Relaxed structures: Sn2Ge5Si

One point defect at a time was put into Sn2Ge5Si: Ge-on-Si antisite; Sn vacancy (next to 4 Ge); H interstitial. The perfect cell has 32 atoms. Its lattice was held, and the atoms relaxed.

Sn2Ge5Si (P3m1), relaxed in PBEsol (GPAW):
{"group": "P3m1", "cell": {"a": 4.142, "c": 13.637}, "sites": [["Ge", "1a", 0, 0, 0.2721], ["Ge", "1a", 0, 0, 0.7763], ["Ge", "1c", "2/3", "1/3", 0.216], ["Ge", "1c", "2/3", "1/3", 0.5396], ["Ge", "1c", "2/3", "1/3", 0.7207], ["Si", "1c", "2/3", "1/3", 0.0381], ["Sn", "1a", 0, 0, 0.4662], ["Sn", "1a", 0, 0, 0.971]]}

A neutral Ge-on-Si antisite in Sn2Ge5Si (P3m1), 32-atom cell, relaxed in PBEsol (GPAW):
{"group": "P3m1", "cell": {"a": 8.284, "c": 13.637}, "sites": [["Ge", "1a", 0, 0, 0.2793], ["Ge", "1a", 0, 0, 0.4604], ["Ge", "1a", 0, 0, 0.781], ["Ge", "1a", 0, 0, 0.9617], ["Ge", "1c", "2/3", "1/3", 0.2235], ["Ge", "1c", "2/3", "1/3", 0.7282], ["Ge", "3d", 0.0001, 0.5001, 0.7839], ["Ge", "3d", 0.1669, 0.3338, 0.2243], ["Ge", "3d", 0.167, 0.3339, 0.7272], ["Ge", "3d", 0.5002, 0.0004, 0.2797], ["Ge", "3d", 0.5003, 0.0005, 0.4605], ["Si", "3d", 0.5, 0, 0.9618], ["Sn", "1c", "2/3", "1/3", 0.029], ["Sn", "1c", "2/3", "1/3", 0.5343], ["Sn", "3d", 0.1669, 0.3337, 0.5334], ["Sn", "3d", 0.1684, 0.3368, 0.0301]]}

A neutral Sn vacancy (next to 4 Ge) in Sn2Ge5Si (P3m1), 32-atom cell, relaxed in PBEsol (GPAW):
{"group": "P3m1", "cell": {"a": 8.284, "c": 13.637}, "sites": [["Ge", "1a", 0, 0, 0.2216], ["Ge", "1a", 0, 0, 0.704], ["Ge", "1b", "1/3", "2/3", 0.2828], ["Ge", "1b", "1/3", "2/3", 0.4647], ["Ge", "1b", "1/3", "2/3", 0.7816], ["Ge", "3d", 0.254, 0.127, 0.4743], ["Ge", "3d", 0.3266, 0.1633, 0.2902], ["Ge", "3d", 0.328, 0.164, 0.7778], ["Ge", "3d", 0.5009, 0.0017, 0.7221], ["Ge", "3d", 0.5019, 0.0039, 0.229], ["Si", "1b", "1/3", "2/3", 0.9604], ["Si", "3d", 0.3325, 0.1662, 0.9577], ["Sn", "1a", 0, 0, 0.0273], ["Sn", "3d", 0.5011, 0.0021, 0.031], ["Sn", "3d", 0.5087, 0.0174, 0.526]]}

A neutral H interstitial in Sn2Ge5Si (P3m1), 32-atom cell, relaxed in PBEsol (GPAW):
33
Lattice="8.2836 0 0 -4.1418 7.1738 0 0 0 13.6369" pbc="T T T"
Sn 4.142 4.853 0.308
Sn 2.07 1.219 0.365
Sn 6.214 1.219 0.365
Sn 0 4.818 0.38
Ge 4.142 5.271 2.908
Ge 2.013 1.21 3.006
Ge 6.271 1.21 3.006
Ge 0 4.819 3.026
H 4.142 3.651 3.425
Ge 0 2.433 3.817
Ge -2.004 6.057 3.836
Ge 2.004 6.057 3.836
Ge 4.142 2.018 3.93
Ge 0 2.445 6.281
Ge -2.081 6.018 6.294
Ge 2.081 6.018 6.294
Ge 4.142 2.343 6.353
Sn 4.142 4.776 7.233
Sn 2.029 1.22 7.307
Sn 6.255 1.22 7.307
Sn 0 4.833 7.259
Ge 2.065 1.235 9.94
Ge 6.218 1.235 9.94
Ge 0 4.814 9.898
Ge 4.142 4.811 9.89
Ge -2.067 6.008 10.648
Ge 2.067 6.008 10.648
Ge 0 2.429 10.693
Ge 4.142 2.429 10.691
Si 0 2.429 13.112
Si 4.142 2.432 13.122
Si -2.051 6.014 13.062
Si 2.051 6.014 13.062
